Computed properties of Ti3Pd2PtIn3 (P-62m)

Ti3Pd2PtIn3 was modelled from TiPdIn (P-62m) by replacing 33.3% of the Pd by Pt in an ordered pattern.

Method
Structure relaxed by r2SCAN in our DFT code. Relaxed separately: the hybrid HSE06 (our DFT code) and PBEsol (our DFT code).

Computing times, on virtual CPUs of a shared AMD EPYC server
Method | k-points | One run
r2SCAN (our DFT code) | 5×5×11 | 1.9 min on 1 CPU
PBEsol (our DFT code) | 5×5×11 | 1.7 min on 1 CPU
LAK (VASP) | 5×5×11 | not given
r2SCAN+SOC (VASP) | 5×5×11 | not given
HSE06 (our DFT code) | 5×5×10 | 1.8 min on 12 CPUs
PBEsol+DMFT (w2dynamics) | 12×6×6 | not given
One run is the wall time to compute the 9-atom cell from scratch, at fixed geometry with those k-points, plus any analysis of its bands, orbitals and charges, which differs between methods. DMFT's k-points and times are for primitive cells, which can have fewer atoms, and one run covers its bands and all the iterations of its loop.

r2SCAN tends to overstate a metal's moments. HSE06 tends to make a metal's bands too wide and its moments too large, so a GGA is often nearer to measurement. The density of states is a broadened average over interpolated bands, and can be 20% or more from the value at the Fermi level itself. The spins were started parallel, and another order may lie lower.

Structure
The crystal is hexagonal (P-62m). Its primitive cell in extended XYZ format, in Å:
9
Lattice="7.6328 0 0 -3.8164 6.6102 0 0 0 3.1362" pbc="T T T"
Ti 2.862 0 0
Ti 2.385 4.131 0
Ti -1.431 2.479 0
Pt 0 0 0
Pd 0 4.407 1.568
Pd 3.816 2.203 1.568
In 5.397 0 1.568
In 1.118 1.936 1.568
In -2.699 4.674 1.568

Properties
Property | Method and value
Formation energy (eV/atom) | r2SCAN gives −0.540, HSE06 gives −0.606, PBEsol gives −0.490
Spin moment per atom (μB) | r2SCAN gives 0.25, HSE06 gives 0.29, PBEsol gives 0.13
Volume per atom (Å³) | r2SCAN gives 17.58, HSE06 gives 17.54, PBEsol gives 17.17
Bulk modulus (GPa) | r2SCAN gives 136, HSE06 gives 132
Density of states within 0.4 eV of E_F (states/eV per atom) | r2SCAN gives 0.46, HSE06 gives 0.29, PBEsol gives 0.71
Shear modulus (GPa) | r2SCAN gives 52, HSE06 gives 56

It has no band gap in r2SCAN, and the states at the Fermi level are mainly Ti d. It has none in HSE06 either. The machine-learned potential MACE-MPA-0 disagrees on the shear modulus, giving 35 GPa. Dynamical mean-field theory (PBEsol+DMFT in w2dynamics; U = 5.1 eV and J = 0.7 eV on Pd d; U = 3.7 eV and J = 0.57 eV on Ti d) describes the paramagnet at 600 K. Such results depend on U and J. The paramagnet is a Fermi liquid. It has a mass enhancement of 1.5 and no large unscreened d moment.

Stability
At 0 K, HSE06 finds no imaginary vibration at the zone centre.